Relaxed structures: NaIn2GaI4

In NaIn2GaI4, every I atom was replaced by Cl or Br. Each began in the structure of NaIn2GaI4, and the atoms and the lattice relaxed within its symmetry.

NaIn2GaI4 (P2/m), relaxed in OFR2 (VASP):
{"group": "P2/m", "cell": {"a": 8.019, "b": 4.656, "c": 8.246, "beta": 109.14}, "sites": [["Ga", "1e", 0.5, 0.5, 0], ["I", "2m", 0.2532, 0, 0.77], ["I", "2n", 0.2393, 0.5, 0.2276], ["In", "1f", 0, 0.5, 0.5], ["In", "1g", 0.5, 0, 0.5], ["Na", "1a", 0, 0, 0]]}

NaIn2GaCl4 (P2/m), relaxed in PBEsol (our DFT code):
{"group": "P2/m", "cell": {"a": 7.276, "b": 4.174, "c": 7.57, "beta": 108.41}, "sites": [["Cl", "2m", 0.2489, 0, 0.7742], ["Cl", "2n", 0.2321, 0.5, 0.221], ["Ga", "1e", 0.5, 0.5, 0], ["In", "1f", 0, 0.5, 0.5], ["In", "1g", 0.5, 0, 0.5], ["Na", "1a", 0, 0, 0]]}

NaIn2GaCl4 (P2/m), relaxed in LDA (GPAW):
{"group": "P2/m", "cell": {"a": 7.054, "b": 4.039, "c": 7.476, "beta": 107.98}, "sites": [["Cl", "2m", 0.2489, 0, 0.7755], ["Cl", "2n", 0.2306, 0.5, 0.2186], ["Ga", "1e", 0.5, 0.5, 0], ["In", "1f", 0, 0.5, 0.5], ["In", "1g", 0.5, 0, 0.5], ["Na", "1a", 0, 0, 0]]}

NaIn2GaCl4 (P2/m), relaxed in OFR2 (VASP):
{"group": "P2/m", "cell": {"a": 7.277, "b": 4.125, "c": 7.559, "beta": 107.96}, "sites": [["Cl", "2m", 0.2463, 0, 0.776], ["Cl", "2n", 0.2286, 0.5, 0.218], ["Ga", "1e", 0.5, 0.5, 0], ["In", "1f", 0, 0.5, 0.5], ["In", "1g", 0.5, 0, 0.5], ["Na", "1a", 0, 0, 0]]}

NaIn2GaBr4 (P2/m), relaxed in PBEsol (our DFT code):
{"group": "P2/m", "cell": {"a": 7.611, "b": 4.379, "c": 7.818, "beta": 108.8}, "sites": [["Br", "2m", 0.2515, 0, 0.7717], ["Br", "2n", 0.2361, 0.5, 0.2246], ["Ga", "1e", 0.5, 0.5, 0], ["In", "1f", 0, 0.5, 0.5], ["In", "1g", 0.5, 0, 0.5], ["Na", "1a", 0, 0, 0]]}

NaIn2GaBr4 (P2/m), relaxed in LDA (GPAW):
{"group": "P2/m", "cell": {"a": 7.425, "b": 4.273, "c": 7.691, "beta": 108.65}, "sites": [["Br", "2m", 0.2514, 0, 0.773], ["Br", "2n", 0.2351, 0.5, 0.2231], ["Ga", "1e", 0.5, 0.5, 0], ["In", "1f", 0, 0.5, 0.5], ["In", "1g", 0.5, 0, 0.5], ["Na", "1a", 0, 0, 0]]}

NaIn2GaBr4 (P2/m), relaxed in OFR2 (VASP):
{"group": "P2/m", "cell": {"a": 7.573, "b": 4.336, "c": 7.867, "beta": 108.42}, "sites": [["Br", "2m", 0.2493, 0, 0.7734], ["Br", "2n", 0.2331, 0.5, 0.2221], ["Ga", "1e", 0.5, 0.5, 0], ["In", "1f", 0, 0.5, 0.5], ["In", "1g", 0.5, 0, 0.5], ["Na", "1a", 0, 0, 0]]}

NaIn2GaBr4 (P2/m), held on the lattice of NaIn2GaI4, relaxed in r2SCAN (our DFT code):
{"group": "P2/m", "cell": {"a": 8.224, "b": 4.735, "c": 8.394, "beta": 108.96}, "sites": [["Br", "2m", 0.2496, 0, 0.7691], ["Br", "2n", 0.2375, 0.5, 0.2286], ["Ga", "1e", 0.5, 0.5, 0], ["In", "1f", 0, 0.5, 0.5], ["In", "1g", 0.5, 0, 0.5], ["Na", "1a", 0, 0, 0]]}

NaIn2GaBr4 (P2/m), held on the lattice of NaIn2GaI4, relaxed in PBEsol (our DFT code):
{"group": "P2/m", "cell": {"a": 8.062, "b": 4.648, "c": 8.199, "beta": 109.1}, "sites": [["Br", "2m", 0.2528, 0, 0.7676], ["Br", "2n", 0.2411, 0.5, 0.231], ["Ga", "1e", 0.5, 0.5, 0], ["In", "1f", 0, 0.5, 0.5], ["In", "1g", 0.5, 0, 0.5], ["Na", "1a", 0, 0, 0]]}

NaIn2GaBr4 (P2/m), held on the lattice of NaIn2GaI4, relaxed in LDA (GPAW):
{"group": "P2/m", "cell": {"a": 7.897, "b": 4.554, "c": 8.055, "beta": 109.05}, "sites": [["Br", "2m", 0.2529, 0, 0.7686], ["Br", "2n", 0.2403, 0.5, 0.2294], ["Ga", "1e", 0.5, 0.5, 0], ["In", "1f", 0, 0.5, 0.5], ["In", "1g", 0.5, 0, 0.5], ["Na", "1a", 0, 0, 0]]}

NaIn2GaBr4 (P2/m), held on the lattice of NaIn2GaI4, relaxed in OFR2 (VASP):
{"group": "P2/m", "cell": {"a": 8.019, "b": 4.656, "c": 8.243, "beta": 109.15}, "sites": [["Br", "2m", 0.25, 0, 0.7696], ["Br", "2n", 0.2379, 0.5, 0.2285], ["Ga", "1e", 0.5, 0.5, 0], ["In", "1f", 0, 0.5, 0.5], ["In", "1g", 0.5, 0, 0.5], ["Na", "1a", 0, 0, 0]]}
